Relaxed structures from a DFT study of interstitial N in Sb2Te3 (R-3m)

They can include metastable forms and reference structures, such as a clean host or a free molecule. Learned potentials proposed many of the starting structures, and made any amorphous part.

A periodic cell (NSb20Te30, charge -3), relaxed in DD-RSH-CAM:
51
Lattice="10.7161 -3.7122 0 -4.2864 2.4748 -10.3073 0 14.8487 0" pbc="T T T"
Sb 2.222 1.309 -8.451
Sb -2.136 8.533 -8.484
Sb 6.459 1.154 -8.37
Sb -0.015 4.87 -8.388
Sb 4.307 5.053 -8.36
Sb 4.141 12.394 -8.391
Sb 2.196 8.684 -8.281
Sb 6.854 8.983 -7.995
Sb -0.376 12.644 -7.938
Sb -2.087 15.663 -7.885
N -2.125 13.651 -7.374
Te 4.242 0.06 -6.697
Te 2.136 3.748 -6.709
Te 6.408 3.707 -6.739
Te -0.028 7.35 -6.746
Te -2.159 3.842 -6.611
Te 4.211 7.418 -6.588
Te -2.137 10.734 -6.567
Te 2.179 11.132 -6.59
Te 6.095 11.437 -6.455
Te 0.364 15.09 -6.378
Te 2.167 6.105 -3.758
Te 4.334 9.807 -3.774
Te 2.163 13.53 -3.77
Te 6.444 -1.228 -3.689
Te 4.294 2.444 -3.699
Te -0.012 2.483 -3.671
Te 8.586 2.503 -3.658
Te 6.445 6.194 -3.654
Te 0.02 9.881 -3.734
Te 8.548 9.903 -3.664
Sb 2.109 1.204 -2.082
Sb 4.284 12.367 -2.073
Sb 8.572 4.913 -1.984
Sb 0.035 5.017 -1.999
Sb 4.27 5.015 -1.967
Sb 2.2 8.691 -2.041
Sb -0.005 12.342 -2.011
Sb 8.582 -2.519 -1.871
Sb 6.358 1.2 -1.946
Sb 6.457 8.656 -1.939
Te 2.119 11.071 -0.288
Te 4.231 -0.074 -0.091
Te 2.143 3.621 -0.101
Te -0.005 14.794 -0.051
Te 8.597 0.041 -0.028
Te 6.428 3.74 -0.031
Te 4.275 7.449 -0.043
Te 8.583 7.445 -0.009
Te 0.032 7.46 -0.03
Te 6.351 11.159 -0.049
